Relaxed structures: Ta2Se3

Biaxial strain was applied to Ta2Se3 in the (100) plane. Positive strain is tensile. The atoms and the rest of the lattice relaxed, so that the only stress is the imposed one.

Ta2Se3 (P21/m), -2.4% biaxial strain in the (100) plane, relaxed in r2SCAN:
{"group": "P2_1/m", "cell": {"a": 6.695, "b": 3.343, "c": 9.047, "beta": 103.77}, "sites": [["Se", "2e", 0.0312, 0.25, 0.3447], ["Se", "2e", 0.2687, 0.25, 0.9803], ["Se", "2e", 0.4812, 0.25, 0.7096], ["Ta", "2e", 0.1128, 0.75, 0.1334], ["Ta", "2e", 0.3228, 0.75, 0.5026]]}

Ta2Se3 (P21/m), -2.4% biaxial strain in the (100) plane, relaxed in PBEsol:
{"group": "P2_1/m", "cell": {"a": 6.617, "b": 3.279, "c": 8.899, "beta": 103.39}, "sites": [["Se", "2e", 0.0206, 0.25, 0.3453], ["Se", "2e", 0.2725, 0.25, 0.9776], ["Se", "2e", 0.4856, 0.25, 0.7118], ["Ta", "2e", 0.1123, 0.75, 0.1356], ["Ta", "2e", 0.3152, 0.75, 0.503]]}

Ta2Se3 (P21/m), -2.4% biaxial strain in the (100) plane, relaxed in HSE06:
{"group": "P2_1/m", "cell": {"a": 6.663, "b": 3.319, "c": 8.988, "beta": 103.68}, "sites": [["Se", "2e", 0.0278, 0.25, 0.3451], ["Se", "2e", 0.2701, 0.25, 0.98], ["Se", "2e", 0.4819, 0.25, 0.7107], ["Ta", "2e", 0.1123, 0.75, 0.1339], ["Ta", "2e", 0.3216, 0.75, 0.5027]]}

Ta2Se3 (P21/m), -1.2% biaxial strain in the (100) plane, relaxed in r2SCAN:
{"group": "P2_1/m", "cell": {"a": 6.651, "b": 3.384, "c": 9.158, "beta": 104.05}, "sites": [["Se", "2e", 0.032, 0.25, 0.3432], ["Se", "2e", 0.2703, 0.25, 0.9839], ["Se", "2e", 0.4784, 0.25, 0.7072], ["Ta", "2e", 0.1131, 0.75, 0.1331], ["Ta", "2e", 0.3234, 0.75, 0.5017]]}

Ta2Se3 (P21/m), -1.2% biaxial strain in the (100) plane, relaxed in PBEsol:
{"group": "P2_1/m", "cell": {"a": 6.558, "b": 3.319, "c": 9.008, "beta": 103.55}, "sites": [["Se", "2e", 0.0214, 0.25, 0.3441], ["Se", "2e", 0.2745, 0.25, 0.9813], ["Se", "2e", 0.4819, 0.25, 0.7098], ["Ta", "2e", 0.1126, 0.75, 0.1357], ["Ta", "2e", 0.3162, 0.75, 0.5025]]}

Ta2Se3 (P21/m), -1.2% biaxial strain in the (100) plane, relaxed in HSE06:
{"group": "P2_1/m", "cell": {"a": 6.619, "b": 3.36, "c": 9.098, "beta": 103.93}, "sites": [["Se", "2e", 0.0286, 0.25, 0.3438], ["Se", "2e", 0.272, 0.25, 0.9836], ["Se", "2e", 0.4792, 0.25, 0.7084], ["Ta", "2e", 0.1123, 0.75, 0.1335], ["Ta", "2e", 0.3222, 0.75, 0.502]]}

Ta2Se3 (P21/m), +1.2% biaxial strain in the (100) plane, relaxed in r2SCAN:
{"group": "P2_1/m", "cell": {"a": 6.59, "b": 3.466, "c": 9.381, "beta": 105.05}, "sites": [["Se", "2e", 0.0354, 0.25, 0.3399], ["Se", "2e", 0.2714, 0.25, 0.9908], ["Se", "2e", 0.4723, 0.25, 0.7021], ["Ta", "2e", 0.1156, 0.75, 0.1336], ["Ta", "2e", 0.3257, 0.75, 0.4998]]}

Ta2Se3 (P21/m), +1.2% biaxial strain in the (100) plane, relaxed in PBEsol:
{"group": "P2_1/m", "cell": {"a": 6.463, "b": 3.399, "c": 9.227, "beta": 104.03}, "sites": [["Se", "2e", 0.0229, 0.25, 0.342], ["Se", "2e", 0.2776, 0.25, 0.989], ["Se", "2e", 0.4766, 0.25, 0.7051], ["Ta", "2e", 0.1129, 0.75, 0.1359], ["Ta", "2e", 0.3174, 0.75, 0.5013]]}

Ta2Se3 (P21/m), +1.2% biaxial strain in the (100) plane, relaxed in HSE06:
{"group": "P2_1/m", "cell": {"a": 6.545, "b": 3.442, "c": 9.32, "beta": 104.77}, "sites": [["Se", "2e", 0.0325, 0.25, 0.3411], ["Se", "2e", 0.2733, 0.25, 0.9904], ["Se", "2e", 0.4734, 0.25, 0.7036], ["Ta", "2e", 0.1145, 0.75, 0.1341], ["Ta", "2e", 0.325, 0.75, 0.5011]]}

Ta2Se3 (P21/m), +2.4% biaxial strain in the (100) plane, relaxed in r2SCAN:
{"group": "P2_1/m", "cell": {"a": 6.59, "b": 3.508, "c": 9.494, "beta": 105.92}, "sites": [["Se", "2e", 0.0386, 0.25, 0.3372], ["Se", "2e", 0.271, 0.25, 0.9939], ["Se", "2e", 0.4687, 0.25, 0.699], ["Ta", "2e", 0.1177, 0.75, 0.1338], ["Ta", "2e", 0.327, 0.75, 0.4976]]}

Ta2Se3 (P21/m), +2.4% biaxial strain in the (100) plane, relaxed in PBEsol:
{"group": "P2_1/m", "cell": {"a": 6.417, "b": 3.44, "c": 9.337, "beta": 104.36}, "sites": [["Se", "2e", 0.0232, 0.25, 0.3409], ["Se", "2e", 0.2791, 0.25, 0.9933], ["Se", "2e", 0.4745, 0.25, 0.7026], ["Ta", "2e", 0.1129, 0.75, 0.1361], ["Ta", "2e", 0.3177, 0.75, 0.5007]]}

Ta2Se3 (P21/m), +2.4% biaxial strain in the (100) plane, relaxed in HSE06:
{"group": "P2_1/m", "cell": {"a": 6.531, "b": 3.482, "c": 9.431, "beta": 105.4}, "sites": [["Se", "2e", 0.0344, 0.25, 0.339], ["Se", "2e", 0.2735, 0.25, 0.9938], ["Se", "2e", 0.471, 0.25, 0.7006], ["Ta", "2e", 0.1157, 0.75, 0.1343], ["Ta", "2e", 0.3255, 0.75, 0.4996]]}

Ta2Se3 (P21/m), +2.4% biaxial strain in the (100) plane, other dimensions held, relaxed in r2SCAN:
{"group": "P2_1/m", "cell": {"a": 6.62, "b": 3.508, "c": 9.493, "beta": 104.75}, "sites": [["Se", "2e", 0.0411, 0.25, 0.3397], ["Se", "2e", 0.2675, 0.25, 0.9914], ["Se", "2e", 0.4713, 0.25, 0.7002], ["Ta", "2e", 0.1168, 0.75, 0.1341], ["Ta", "2e", 0.3286, 0.75, 0.5002]]}

Ta2Se3 (P21/m), +2.4% biaxial strain in the (100) plane, other dimensions held, relaxed in PBEsol:
{"group": "P2_1/m", "cell": {"a": 6.518, "b": 3.44, "c": 9.337, "beta": 104.08}, "sites": [["Se", "2e", 0.0275, 0.25, 0.3423], ["Se", "2e", 0.2741, 0.25, 0.9904], ["Se", "2e", 0.4767, 0.25, 0.7031], ["Ta", "2e", 0.1134, 0.75, 0.136], ["Ta", "2e", 0.3197, 0.75, 0.5012]]}

Ta2Se3 (P21/m), +2.4% biaxial strain in the (100) plane, other dimensions held, relaxed in HSE06:
{"group": "P2_1/m", "cell": {"a": 6.591, "b": 3.482, "c": 9.431, "beta": 104.66}, "sites": [["Se", "2e", 0.0383, 0.25, 0.3406], ["Se", "2e", 0.2694, 0.25, 0.991], ["Se", "2e", 0.473, 0.25, 0.7016], ["Ta", "2e", 0.1156, 0.75, 0.1343], ["Ta", "2e", 0.3277, 0.75, 0.5012]]}
